Computed properties of Mo6IrAl (Pm-3)

This crystal was derived from Mo6IrPt (Pm-3; itself made from Mo3Pt by substitution) by replacing Pt by Al.

VASP relaxed the cell in PBEsol, with PBE PAW potentials (Al, Mo_sv, Ir), a 450 eV cutoff, Gaussian smearing of 0.1 eV. A copy was also relaxed with the machine-learned potential PET-OMAD-S.

Computing times, on virtual CPUs of a shared Intel Xeon server
Method | k-points | One run
PBEsol (VASP) | 8×8×8 | 1.9 min on 1 CPU
PET-OMAD-S | n/a | under 1 s on 1 CPU
One run is the wall time to compute the 8-atom cell from scratch, at fixed geometry with those k-points, plus any analysis of its bands, orbitals and charges, which differs between methods.

The thermal expansion is from quasi-harmonic theory to first order, for the perfect crystal. Against 85 measured crystals, PBEsol's mean coefficient was typically 8% off in insulators and 12% in metals, mostly too low, and one time in ten a quarter off or more. The phonons were computed in supercells, with k-meshes of their own and a smearing of 0.3 eV. The learned potential's expansion is only a rough guide: typically 10% off PBEsol's, and at times a third or more. A metal's electrons add a small part, which the learned potential leaves out. The heat capacity is that of harmonic phonons and any free electrons at the static lattice, with the work of expansion. Against 97 measured crystals, PBEsol's heat capacity was typically 1.5% off, and one time in ten 5% or more.

data_Mo6IrAl
_symmetry_space_group_name_H-M 'Pm-3'
_symmetry_Int_Tables_number 200
_cell_length_a 4.935
_cell_length_b 4.935
_cell_length_c 4.935
_cell_angle_alpha 90
_cell_angle_beta 90
_cell_angle_gamma 90
loop_
_atom_site_label
_atom_site_fract_x
_atom_site_fract_y
_atom_site_fract_z
Mo1 0 0.5 0.2474
Ir1 0.5 0.5 0.5
Al1 0 0 0

Formation energy (eV/atom): PBEsol gives −0.175, PET-OMAD-S gives −0.209
Volume per atom (Å³): PBEsol gives 15.02, PET-OMAD-S gives 14.96
Mean linear thermal expansion coefficient at 300 K (10⁻⁶/K): PBEsol gives 5.88, PET-OMAD-S gives 6.01
Heat capacity at constant pressure at 300 K (J/(K·mol of atoms)): PBEsol gives 23.8, PET-OMAD-S gives 23.1

It has no band gap in PBEsol, and the states at the Fermi level are mainly Mo d.

At 0 K, PBEsol finds no imaginary vibration at the zone centre.